Relaxed structures: InGaN2

Hydrostatic pressure was applied to InGaN2. The atoms and the lattice relaxed at each pressure.

InGaN2 (R-3m), at 4 GPa, relaxed in PBEsol (VASP):
{"group": "R-3m", "cell": {"a": 3.118, "c": 15.356}, "sites": [["Ga", "3b", 0, 0, 0.5], ["In", "3a", 0, 0, 0], ["N", "6c", 0, 0, 0.242]]}

InGaN2 (R-3m), at 8 GPa, relaxed in PBEsol (VASP):
{"group": "R-3m", "cell": {"a": 3.099, "c": 15.269}, "sites": [["Ga", "3b", 0, 0, 0.5], ["In", "3a", 0, 0, 0], ["N", "6c", 0, 0, 0.2419]]}

InGaN2 (R-3m), at 16 GPa, relaxed in PBEsol (VASP):
{"group": "R-3m", "cell": {"a": 3.066, "c": 15.114}, "sites": [["Ga", "3b", 0, 0, 0.5], ["In", "3a", 0, 0, 0], ["N", "6c", 0, 0, 0.2418]]}
